Crystal record: Mg2YBiO6 (R3)

The starting structure is a calculated one from the Alexandria database (agm004948289).

How was it computed?
Our DFT code relaxed the cell in r2SCAN, with our DFT code's soft PAW datasets, plane waves to 500 eV, Gaussian smearing of 0.02 eV. That geometry also served for the hybrid HSE06 (VASP). A copy was also relaxed with PBEsol (our DFT code).

Computing times, on virtual CPUs of a shared AMD EPYC server
Method | k-points | One run
r2SCAN (our DFT code) | 6×6×6 | 49 s on 1 CPU
r2SCAN (VASP) | 6×6×6 | not given
PBEsol (our DFT code) | 6×6×6 | 34 s on 1 CPU
r2SCAN+rVV10 (our DFT code) | 6×6×6 | 35 s on 1 CPU
HSE06 (VASP) | 3×3×3 | not given
HISS (our DFT code) | 3×3×3 | 38 s on 1 CPU
One run is the wall time to compute the 10-atom cell from scratch, at fixed geometry with those k-points, plus any analysis of its bands, orbitals and charges, which differs between methods. Semilocal runs correct the energies, forces and stresses of HISS (our DFT code) for a coarse k-mesh, and a single run's time leaves them out.

Spin-orbit coupling is left out of the properties listed below, though the crystal holds Bi.

Where are the atoms?
The crystal is trigonal (R3). Its primitive cell in extended XYZ format, in Å:
10
Lattice="2.7027 1.5604 4.8177 -2.7027 1.5604 4.8177 0 -3.1209 4.8177" pbc="T T T"
O -1.04 1.586 6.495
O 1.893 0.107 6.495
O -0.854 -1.693 6.495
O 0.654 -1.429 8.849
O -1.565 0.148 8.849
O 0.911 1.281 8.849
Mg 0 0 10.388
Mg 0 0 3.117
Y 0 0 0.001
Bi 0 0 7.395

What does the calculation predict?
Band gap (eV): r2SCAN gives 2.36, HSE06 gives 3.40, PBEsol gives 1.82
Formation energy (eV/atom): r2SCAN gives −2.492, PBEsol gives −2.338
Volume per atom (Å³): r2SCAN gives 12.19, PBEsol gives 12.18
Bulk modulus (GPa): PBEsol gives 127
Harmonic-mean electron mass (m_e): r2SCAN gives 0.541, PBEsol gives 0.466
Shear modulus (GPa): PBEsol gives 69

In r2SCAN the gap is indirect; the valence edge is mainly O p; the conduction edge is mainly O p and Bi s. The hybrid HISS in our DFT code disagrees on the band gap, giving 4.74 eV.

What is known of its stability?
At 0 K, r2SCAN finds no imaginary vibration at the zone centre.